Relaxed structures: NdScSb

In NdScSb, every Sb atom was replaced by As or Bi. Each began in the structure of NdScSb, and the atoms and the lattice relaxed within its symmetry.

NdScSb (I4/mmm), spin-polarized, relaxed in PBEsol (our DFT code):
{"group": "I4/mmm", "cell": {"a": 4.385, "c": 16.654}, "sites": [["Nd", "4e", 0, 0, 0.1789], ["Sb", "4e", 0, 0, 0.3761], ["Sc", "4c", 0, 0.5, 0]]}

NdScSb (I4/mmm), spin-polarized, relaxed in r2SCAN (VASP):
{"group": "I4/mmm", "cell": {"a": 4.467, "c": 17.034}, "sites": [["Nd", "4e", 0, 0, 0.1791], ["Sb", "4e", 0, 0, 0.3774], ["Sc", "4c", 0, 0.5, 0]]}

NdScSb (I4/mmm), spin-polarized, relaxed in HSE06 (our DFT code):
{"group": "I4/mmm", "cell": {"a": 4.415, "c": 16.857}, "sites": [["Nd", "4e", 0, 0, 0.1774], ["Sb", "4e", 0, 0, 0.3748], ["Sc", "4c", 0, 0.5, 0]]}

NdScAs (I4/mmm), spin-polarized, relaxed in HSE06 (our DFT code):
{"group": "I4/mmm", "cell": {"a": 4.207, "c": 16.18}, "sites": [["As", "4e", 0, 0, 0.3777], ["Nd", "4e", 0, 0, 0.1782], ["Sc", "4c", 0, 0.5, 0]]}
